Relaxed structures: CaBe2Ge2

In CaBe2Ge2, one Ge atom in 12 (4-fold site) was replaced by Al, In or Pb. All runs used one cell of 30 atoms, in which the atoms and the lattice relaxed.

CaBe2Ge2 (Cmme), relaxed in PBE (VASP):
{"group": "Cmme", "cell": {"a": 5.7, "b": 5.706, "c": 9.867}, "sites": [["Be", "4b", 0.25, 0, 0.5], ["Be", "4g", 0, 0.25, 0.8651], ["Ca", "4g", 0, 0.25, 0.2547], ["Ge", "4a", 0.25, 0, 0], ["Ge", "4g", 0, 0.25, 0.6322]]}

Al substituting for Ge (4-fold site) in CaBe2Ge2 (Cmme), 1 in 12, relaxed in PBE (VASP):
{"group": "C222", "cell": {"a": 5.65, "b": 17.053, "c": 9.95}, "sites": [["Al", "2b", 0, 0.5, 0], ["Be", "2c", 0, 0.5, 0.5], ["Be", "2d", 0, 0, 0.5], ["Be", "4h", 0, 0.168, 0.5], ["Be", "4h", 0, 0.332, 0.5], ["Be", "4k", 0.25, 0.25, 0.1327], ["Be", "8l", 0.2469, 0.0824, 0.8603], ["Ca", "4k", 0.25, 0.25, 0.747], ["Ca", "8l", 0.2484, 0.4167, 0.2581], ["Ge", "2a", 0, 0, 0], ["Ge", "4g", 0, 0.1652, 0], ["Ge", "4g", 0, 0.3386, 0], ["Ge", "4k", 0.25, 0.25, 0.3659], ["Ge", "8l", 0.249, 0.0839, 0.6304]]}

In substituting for Ge (4-fold site) in CaBe2Ge2 (Cmme), 1 in 12, relaxed in PBE (VASP):
{"group": "C222", "cell": {"a": 5.71, "b": 17.193, "c": 9.954}, "sites": [["Be", "2c", 0, 0.5, 0.5], ["Be", "2d", 0, 0, 0.5], ["Be", "4h", 0, 0.1682, 0.5], ["Be", "4h", 0, 0.3318, 0.5], ["Be", "4k", 0.25, 0.25, 0.1346], ["Be", "8l", 0.2397, 0.0861, 0.8588], ["Ca", "4k", 0.25, 0.25, 0.7443], ["Ca", "8l", 0.2489, 0.4163, 0.2603], ["Ge", "2a", 0, 0, 0], ["Ge", "4g", 0, 0.1661, 0], ["Ge", "4g", 0, 0.333, 0], ["Ge", "4k", 0.25, 0.25, 0.3667], ["Ge", "8l", 0.2488, 0.0842, 0.6296], ["In", "2b", 0, 0.5, 0]]}

Pb substituting for Ge (4-fold site) in CaBe2Ge2 (Cmme), 1 in 12, relaxed in PBE (VASP):
{"group": "C222", "cell": {"a": 5.781, "b": 17.323, "c": 9.905}, "sites": [["Be", "2c", 0, 0.5, 0.5], ["Be", "2d", 0, 0, 0.5], ["Be", "4h", 0, 0.1679, 0.5], ["Be", "4h", 0, 0.332, 0.5], ["Be", "4k", 0.25, 0.25, 0.1359], ["Be", "8l", 0.2352, 0.089, 0.8601], ["Ca", "4k", 0.25, 0.25, 0.7424], ["Ca", "8l", 0.2496, 0.0843, 0.2611], ["Ge", "2a", 0, 0, 0], ["Ge", "4g", 0, 0.1677, 0], ["Ge", "4g", 0, 0.3288, 0], ["Ge", "4k", 0.25, 0.25, 0.3679], ["Ge", "8l", 0.2492, 0.0841, 0.6297], ["Pb", "2b", 0, 0.5, 0]]}
